ZnAs2Te (R3m)

ZnAs2Te was modelled from ZnSb2Te (R3m) by replacing Sb by As.

VASP relaxed the cell in r2SCAN+D3(BJ), with PBE PAW potentials (Zn, As, Te), a 450 eV cutoff, Gaussian smearing of 0.1 eV. That geometry also served for the hybrid HSE06+D3(BJ) (VASP). A copy was also relaxed with rev-vdW-DF2 (Quantum ESPRESSO).

Computing times, on virtual CPUs of a shared Intel Xeon server
Method | k-points | One run
r2SCAN+D3(BJ) (VASP) | 11×11×11 | not given
r2SCAN+D3(BJ) (GPAW) | 11×11×11 | 7.1 min on 8 CPUs
rev-vdW-DF2 (Quantum ESPRESSO) | 11×11×11 | not given
r2SCAN+rVV10 (VASP) | 11×11×11 | not given
SCAN+rVV10 (VASP) | 11×11×11 | not given
HSE06+D3(BJ) (VASP) | 6×6×6 | not given
One run is the wall time to compute the 4-atom cell from scratch, at fixed geometry with those k-points, plus any analysis of its bands, orbitals and charges, which differs between methods.

Spin-orbit coupling is left out of the properties listed below, though the crystal holds Te.

{"space_group": "R3m (No. 160, hexagonal axes)", "abc_angstrom": [3.997, 3.997, 21.494], "angles": [90, 90, 120], "sites": [["Zn", "3a", 0, 0, 0.0067], ["As", "3a", 0, 0, 0.1202], ["As", "3a", 0, 0, 0.8414], ["Te", "3a", 0, 0, 0.6194]]}

Zn has 1 As at 2.44 and 3 Te at 2.58 Å.

Property | r2SCAN+D3(BJ) | HSE06+D3(BJ) | rev-vdW-DF2
Band gap (eV) | 0.50 | 0.76 | 0.38
Formation energy (eV/atom) | −0.114 | n/a | −0.073
Volume per atom (Å³) | 24.78 | n/a | 25.46
Harmonic-mean electron mass (m_e) | n/a | n/a | 0.198
Harmonic-mean hole mass (m_e) | 0.26 | n/a | 0.23
Highest TO phonon at Γ (cm⁻¹) | n/a | n/a | 249

In r2SCAN+D3(BJ) the gap is indirect; the valence edge is mainly Te p. Local-orbital vdW-DF2 in the program SIESTA disagrees on the volume per atom, giving 30.03 Å³.

At 0 K, r2SCAN+D3(BJ) finds no imaginary vibration at the zone centre.